HfV2PtS8 (C2/m)

HfV2PtS8 was built from HfSn2PtS8 (C2/m; itself made from SnS2 by substitution) by replacing Sn by V.

PBEsol: plane-wave DFT (our DFT code), gave the structure
SevenNet-0: machine-learned potential, relaxed for itself
r2SCAN: meta-GGA DFT (our DFT code), relaxed for itself

Computing times, on virtual CPUs of a shared AMD EPYC server
Method | k-points | One run
PBEsol (our DFT code) | 5×5×5 | 79 s on 1 CPU
r2SCAN (our DFT code) | 5×5×5 | 92 s on 1 CPU
MVS (VASP) | 5×5×5 | not given
HSE06 (our DFT code) | 5×5×5 | 2.8 min on 8 CPUs
SevenNet-0 | n/a | under 1 s on 1 CPU
PBEsol+DMFT (w2dynamics) | 6×6×6 | not given
One run is the wall time to compute the 12-atom cell from scratch, at fixed geometry with those k-points, plus any analysis of its bands, orbitals and charges, which differs between methods. DMFT's k-points and times are for primitive cells, which can have fewer atoms, and one run covers its bands and all the iterations of its loop.

The formation energy's elemental references include the S8 molecule. The density of states is a broadened average over interpolated bands, and can be 20% or more from the value at the Fermi level itself. Bulk HfV2PtS8 was computed with parallel spins. At its relaxed geometry under PBEsol, the lower of two antiparallel starts ends about 15 meV per magnetic atom higher, and no other order was tried.

Property | Method and value
Formation energy (eV/atom) | PBEsol gives −0.867, SevenNet-0 gives −0.834, r2SCAN gives −1.011
Spin moment per atom (μB) | PBEsol gives 0.16, r2SCAN gives 0.17
Volume per atom (Å³) | PBEsol gives 18.73, SevenNet-0 gives 19.50, r2SCAN gives 19.94
Bulk modulus (GPa) | PBEsol gives 47, SevenNet-0 gives 34, r2SCAN gives 49
Density of states within 0.4 eV of E_F (states/eV per atom) | PBEsol gives 0.45, r2SCAN gives 0.32

It has no band gap in PBEsol, and the states at the Fermi level are mainly V d and S p. Dynamical mean-field theory (PBEsol+DMFT in w2dynamics; U = 4.9 eV and J = 0.64 eV on V d; a static U of 3 eV on S p) describes the paramagnet at 600 K. Such results depend on U and J, and some true Mott insulators stay metals. The paramagnet is a metal whose quasiparticles are damped, so its mass enhancement is rough. It has a mass enhancement of 2.0 and unscreened d moments of up to 0.8 μB.

At 0 K, PBEsol finds it unstable, with imaginary vibration at the zone centre (down to 78i cm⁻¹).

{"space_group": "C2/m (No. 12)", "abc_angstrom": [11.956, 6.578, 6.923], "angles": [90, 124.33, 90], "sites": [["S", "4i", 0.2578, 0, 0.2505], ["S", "8j", 0.0101, 0.2363, 0.748], ["S", "4i", 0.2469, 0, 0.7516], ["V", "4e", 0.25, 0.25, 0], ["Hf", "2b", 0, 0.5, 0], ["Pt", "2d", 0, 0.5, 0.5]]}